Relaxed structures: RbCr5S8

In RbCr5S8, a fraction x of the Cr atoms was replaced by Mn. Every composition used one cell of 14 atoms with 5 of these sites, and the atoms and the lattice relaxed.

RbCr5S8 (C2/m), spin-polarized, relaxed in PBEsol (VASP):
{"group": "C2/m", "cell": {"a": 17.726, "b": 3.45, "c": 8.572, "beta": 104.97}, "sites": [["Cr", "2d", 0, 0.5, 0.5], ["Cr", "4i", 0.1589, 0, 0.4749], ["Cr", "4i", 0.2038, 0, 0.8345], ["Rb", "2a", 0, 0, 0], ["S", "4i", 0.0763, 0, 0.6505], ["S", "4i", 0.0865, 0.5, 0.3296], ["S", "4i", 0.1716, 0.5, 0.9882], ["S", "4i", 0.2382, 0.5, 0.657]]}
